Relaxed structures: GaAl3P4

One point defect at a time was put into strained GaAl3P4: Ga vacancy; Al-on-Ga antisite. The perfect cell has 32 atoms. Its lattice was held, and the atoms relaxed.

GaAl3P4 (Pmm2), under -0.75% of biaxial strain in the (100) plane ({110} on the underlying cubic axes), relaxed in PBEsol (VASP):
{"group": "Pmm2", "cell": {"a": 3.885, "b": 7.673, "c": 5.415}, "sites": [["Al", "1a", 0, 0, 0.999], ["Al", "2h", 0.5, 0.2505, 0.499], ["Ga", "1b", 0, 0.5, 0.9989], ["P", "1c", 0.5, 0, 0.7505], ["P", "1d", 0.5, 0.5, 0.7519], ["P", "2g", 0, 0.2506, 0.2509]]}

GaAl3P4 (Pmm2), under -0.75% of biaxial strain in the (100) plane ({110} on the underlying cubic axes), relaxed in PBEsol+D3(BJ) (GPAW):
{"group": "Pmm2", "cell": {"a": 3.853, "b": 7.673, "c": 5.415}, "sites": [["Al", "1a", 0, 0, 0.9995], ["Al", "2h", 0.5, 0.2497, 0.4997], ["Ga", "1b", 0, 0.5, 0.9996], ["P", "1c", 0.5, 0, 0.7506], ["P", "1d", 0.5, 0.5, 0.7482], ["P", "2g", 0, 0.2491, 0.2514]]}

A neutral Ga vacancy in GaAl3P4 (Pmm2), under -0.75% of biaxial strain in the (100) plane ({110} on the underlying cubic axes), 32-atom cell, spin-polarized, relaxed in PBEsol (VASP):
{"group": "Fmm2", "cell": {"a": 15.346, "b": 15.54, "c": 10.829}, "sites": [["Al", "8b", 0.25, 0.25, 0.2505], ["Al", "8d", 0.2469, 0, 0.75], ["Al", "16e", 0.1231, 0.1229, 0.5047], ["Al", "16e", 0.1231, 0.1237, 0.9963], ["Ga", "4a", 0, 0, 0.2499], ["Ga", "8c", 0, 0.2485, 0.751], ["P", "8c", 0, 0.1204, 0.8657], ["P", "8c", 0, 0.125, 0.3744], ["P", "8d", 0.1164, 0, 0.634], ["P", "8d", 0.1256, 0, 0.1236], ["P", "16e", 0.1241, 0.2492, 0.1234], ["P", "16e", 0.2488, 0.1245, 0.3759]]}

A neutral Ga vacancy in GaAl3P4 (Pmm2), under -0.75% of biaxial strain in the (100) plane ({110} on the underlying cubic axes), 32-atom cell, spin-polarized, relaxed in PBEsol+D3(BJ) (GPAW):
{"group": "Fmm2", "cell": {"a": 15.346, "b": 15.413, "c": 10.829}, "sites": [["Al", "8b", 0.25, 0.25, 0.2501], ["Al", "8d", 0.246, 0, 0.7496], ["Al", "16e", 0.1228, 0.1232, 0.9955], ["Al", "16e", 0.1234, 0.1223, 0.5049], ["Ga", "4a", 0, 0, 0.2499], ["Ga", "8c", 0, 0.2464, 0.7509], ["P", "8c", 0, 0.1151, 0.8644], ["P", "8c", 0, 0.126, 0.3761], ["P", "8d", 0.1145, 0, 0.6362], ["P", "8d", 0.1268, 0, 0.124], ["P", "16e", 0.1247, 0.2491, 0.1227], ["P", "16e", 0.2489, 0.1244, 0.3761]]}

A neutral Al-on-Ga antisite in GaAl3P4 (Pmm2), under -0.75% of biaxial strain in the (100) plane ({110} on the underlying cubic axes), 32-atom cell, relaxed in PBEsol (VASP):
{"group": "Fmm2", "cell": {"a": 15.346, "b": 15.54, "c": 10.829}, "sites": [["Al", "4a", 0, 0, 0.7505], ["Al", "8b", 0.25, 0.25, 0.2506], ["Al", "8d", 0.2498, 0, 0.2505], ["Al", "16e", 0.1247, 0.1251, 0.0006], ["Al", "16e", 0.1248, 0.1251, 0.5004], ["Ga", "4a", 0, 0, 0.2505], ["Ga", "8c", 0, 0.2497, 0.2505], ["P", "8c", 0, 0.1249, 0.3741], ["P", "8c", 0, 0.1254, 0.8742], ["P", "8d", 0.1246, 0, 0.1246], ["P", "8d", 0.125, 0, 0.6243], ["P", "16e", 0.1248, 0.25, 0.6247], ["P", "16e", 0.2499, 0.125, 0.8747]]}

A neutral Al-on-Ga antisite in GaAl3P4 (Pmm2), under -0.75% of biaxial strain in the (100) plane ({110} on the underlying cubic axes), 32-atom cell, relaxed in PBEsol+D3(BJ) (GPAW):
{"group": "Fmm2", "cell": {"a": 15.346, "b": 15.413, "c": 10.829}, "sites": [["Al", "4a", 0, 0, 0.75], ["Al", "8b", 0.25, 0.25, 0.2503], ["Al", "8d", 0.25, 0, 0.7502], ["Al", "16e", 0.125, 0.125, 0.0001], ["Al", "16e", 0.1252, 0.125, 0.5002], ["Ga", "4a", 0, 0, 0.2502], ["Ga", "8c", 0, 0.25, 0.2502], ["P", "8c", 0, 0.1245, 0.8753], ["P", "8c", 0, 0.125, 0.376], ["P", "8d", 0.125, 0, 0.6248], ["P", "8d", 0.1255, 0, 0.1244], ["P", "16e", 0.1255, 0.25, 0.1243], ["P", "16e", 0.25, 0.125, 0.8748]]}
